Relaxed structures: Hg2MoO4

Sheets with different numbers of (010) layers were taken from layered Hg2MoO4, stacked as in the bulk. Indices refer to the conventional cell of the ordered crystal (C2/c). Each sheet stands free in vacuum, and its atoms and in-plane lattice relaxed.

Hg2MoO4 (C2/c), relaxed in rev-vdW-DF2 (VASP):
{"group": "C2/c", "cell": {"a": 8.805, "b": 11.705, "c": 4.94, "beta": 114.69}, "sites": [["Hg", "8f", 0.1415, 0.3908, 0.9825], ["Mo", "4e", 0, 0.1001, 0.25], ["O", "8f", 0.133, 0.0482, 0.645], ["O", "8f", 0.143, 0.1936, 0.2018]]}

A sheet of Hg2MoO4 (C2/c), 1 layer, relaxed in rev-vdW-DF2 (VASP):
14
Lattice="4.9229 0.1275 0 -1.0497 7.9861 0 0 0 17.532" pbc="T T F"
O 4.426 1.26 6.494
O 1.908 6.917 6.494
Hg 1.074 2.785 7.376
Hg 0.338 5.265 7.376
Mo 3.692 0.096 7.569
O 2.208 1.125 8.206
O -0.797 6.925 8.206
O 4.67 1.189 9.326
O 1.665 6.988 9.326
Mo 1.231 0.032 9.963
Hg 3.535 2.849 10.156
Hg 2.799 5.329 10.156
O 1.965 1.196 11.038
O -0.553 6.853 11.038

A sheet of Hg2MoO4 (C2/c), 2 layers, relaxed in rev-vdW-DF2 (VASP):
28
Lattice="4.9335 0.0455 0 -1.1845 7.9788 0 0 0 23.3825" pbc="T T F"
O 4.443 1.19 6.454
O 1.772 6.857 6.454
Hg 1.115 2.792 7.396
Hg 0.167 5.21 7.396
Mo 3.7 0.034 7.523
O 2.224 1.085 8.164
O -0.942 6.917 8.164
O 4.709 1.115 9.292
O 1.507 6.932 9.292
Mo 1.233 0.011 9.906
Hg 3.684 2.872 10.053
Hg 2.532 5.175 10.053
O 2.004 1.151 11.002
O -0.722 6.851 11.002
O -0.13 2.861 12.381
O 1.412 5.14 12.381
Hg 3.124 1.186 13.329
Hg 3.092 6.861 13.329
Mo 0.641 4.001 13.477
O 2.099 2.943 14.091
O 4.117 5.104 14.091
O -0.35 2.927 15.218
O 1.632 5.074 15.218
Mo 3.108 4.024 15.86
Hg 0.759 1.22 15.986
Hg 0.523 6.781 15.986
O 2.365 2.868 16.929
O 3.851 5.179 16.929
